Hg2CoF6 (Pnnm)

The starting structure is that of Li2CrF6 (P21/c), with Cr replaced by Co, and Li replaced by Hg.

VASP relaxed the atoms and the lattice in PBE+U, with PBE PAW potentials (F, Co, Hg), a 520 eV cutoff, Gaussian smearing of 0.05 eV, U = 3.32 eV on Co d and 5×5×5 k-points along the computed cell's own vectors. r2SCAN was run once at that geometry, with no U, from the same starting spins. The spins are collinear and spin–orbit coupling is left out, so no moment has an orbital part. An atom's moment is the part within a sphere round it, so the atoms' moments needn't add up to the cell's. In a test, such moments on V to Ni lay typically 0.2 to 0.4 μB from measured ordered moments. In a test, a search of spin orders like the one below ended with antiparallel spins for three in four known antiferromagnets, and with parallel ones for seven in eight ferromagnets.

Computing times, on virtual CPUs of a shared Intel Xeon server
Method | k-points | Work | Runs | Total CPU time
PBE+U (VASP) | 5×5×5 | 1 cell of 18 atoms, relaxed | 3 | 3.5 h
r2SCAN (VASP) | 5×5×5 | 1 cell of 18 atoms, fixed geometry | 1 | 2.8 h
A total includes any relaxation, mostly from another method's geometry, and further runs for band edges, spin states, other properties or references, whose cells and meshes can differ.

The relaxed crystal lies within 0.1 Å of the higher symmetry P42/mnm. In a test of crystals so near a higher symmetry, about one in twenty had stopped over 1 meV per atom short of its minimum. The PBE+U formation energy is against the pure elements, each relaxed by the same method but with no U on Co. It includes the fitted corrections of Wang et al. (2021) that the Materials Project uses: −0.462 eV for each F and −1.638 eV for each Co. In a test on known compounds, such values lay typically 0.05 eV per atom from measured enthalpies, and over 0.18 in one case of ten. It doesn't show whether the crystal is stable against other compounds.

The crystal is orthorhombic, Pnnm (No. 58), with a = 5.161 Å, b = 5.173 Å, c = 10.525 Å. These and the sites are of the conventional cell, and the computed one has 18 atoms.

Element | Site | Position | Spin moment in PBE+U (μB) | Spin moment in r2SCAN (μB)
F | 8h | 0.1881, 0.1805, 0.1489 | 0.03 | 0.03
F | 4g | 0.2783, 0.7133, 0 | 0.02 | 0.04
Co | 2a | 0, 0, 0 | 2.79 | 2.78
Hg | 4e | 0, 0, 0.3343 | 0.01 | 0.01

Property | Method and value
Net spin moment of the 18-atom cell | PBE+U gives 6.00 μB, r2SCAN gives 6.05 μB
Formation energy | PBE+U gives −1.899 eV/atom
Volume | PBE+U gives 15.61 Å³ per atom

In PBE+U the state given has parallel spins, and a gap at the computed k-points. Its spins started with sizes of 4 μB on Co. The crystal was first relaxed from a start with parallel spins, and one other pattern of signs was then tried at that geometry. The first state is the one given. The other had antiparallel spins that cancel, and lay within 1 meV per atom of Co of it, above or below. So small a difference leaves the true order open. The relaxation kept the symmetry of the atoms and their starting spins. Any distortions of under 0.02 Å were then averaged out. The crystal started in the space group P21/c and ended in Pnnm.